Tetragonal ScHgIn2 from first principles

This crystal was modelled from ScZnIn2 (P4/mmm) by replacing Zn by Hg.

We optimised the atoms and lattice with plane-wave r2SCAN in VASP, keeping the symmetry. We then ran BLYP (VASP) on the result. For comparison we relaxed it with PBEsol (GPAW) and the machine-learned potential MACE-MPA-0.

Computing times, on virtual CPUs of a shared AMD EPYC server
Method | k-points | One run
r2SCAN (VASP) | 9×9×9 | not given
r2SCAN (GPAW) | 9×9×9 | 2.9 min on 8 CPUs
PBEsol (GPAW) | 9×9×9 | 2.9 min on 2 CPUs
BLYP (VASP) | 9×9×9 | not given
MACE-MPA-0 | n/a | under 1 s on 1 CPU
One run is the wall time to compute the 4-atom cell from scratch, at fixed geometry with those k-points, plus any analysis of its bands, orbitals and charges, which differs between methods.

The Fermi velocity is from interpolated bands, which at times puts it 10 to 20% too low. The density of states is a broadened average over interpolated bands, and can be 20% or more from the value at the Fermi level itself.

Tetragonal, P4/mmm (No. 123), with a = 4.475 Å, c = 4.407 Å
Sc 1a (0, 0, 0)
Hg 1c (1/2, 1/2, 0)
In 2e (0, 1/2, 1/2)

Formation energy (eV/atom): r2SCAN gives −0.382, PBEsol gives −0.407, MACE-MPA-0 gives −0.303
Volume per atom (Å³): r2SCAN gives 22.06, PBEsol gives 21.30, MACE-MPA-0 gives 22.83
Bulk modulus (GPa): MACE-MPA-0 gives 59
Density of states at E_F (states/eV per atom): r2SCAN gives 0.35, PBEsol gives 0.36, BLYP gives 0.40
Mean Fermi velocity (10⁵ m/s): r2SCAN gives 8.1, PBEsol gives 7.6, BLYP gives 7.1

It has no band gap in r2SCAN.

At 0 K, MACE-MPA-0 finds no imaginary vibration in a supercell of 64 atoms.